Crystal record: FeAl2B6 (R-3m)

The starting structure is that of AlB2 (P6/mmm), with 1/3 of the Al replaced by Fe in one ordered arrangement.

PBE: plane-wave DFT (our DFT code), gave the structure
SevenNet-0: machine-learned potential, relaxed for itself

Computing times, on virtual CPUs of a shared Intel Xeon (Granite Rapids) server
Method | k-points | One run
PBE (our DFT code) | 8×8×8 | 34 s on 2 CPUs
revTPSS (VASP) | 8×8×8 | not given
SevenNet-0 | n/a | under 1 s on 1 CPU
One run is the wall time to compute the 9-atom cell from scratch, at fixed geometry with those k-points, plus any analysis of its bands, orbitals and charges, which differs between methods.

The density of states is a broadened average over interpolated bands, and can be 20% or more from the value at the Fermi level itself. Bulk FeAl2B6 was computed with parallel spins. At its relaxed geometry under PBE, the lower of two antiparallel starts ends about 130 meV per magnetic atom higher, and no other order was tried.

data_FeAl2B6
_symmetry_space_group_name_H-M 'R-3m'
_symmetry_Int_Tables_number 166
_cell_length_a 5.159
_cell_length_b 5.159
_cell_length_c 9.609
_cell_angle_alpha 90
_cell_angle_beta 90
_cell_angle_gamma 120
loop_
_atom_site_label
_atom_site_fract_x
_atom_site_fract_y
_atom_site_fract_z
B1 0 0.3346 0
Al1 0 0 0.1682
Fe1 0 0 0.5

Property | PBE | SevenNet-0
Formation energy (eV/atom) | −0.071 | −0.163
Bulk modulus (GPa) | 206 | 221
Density of states within 0.4 eV of E_F (states/eV per atom) | 0.20 | n/a
Shear modulus (GPa) | 119 | 64

At 0 K, PBE finds no imaginary vibration at the zone centre, though SevenNet-0 finds it unstable, with imaginary vibration in a supercell of 72 atoms (down to 98i cm⁻¹).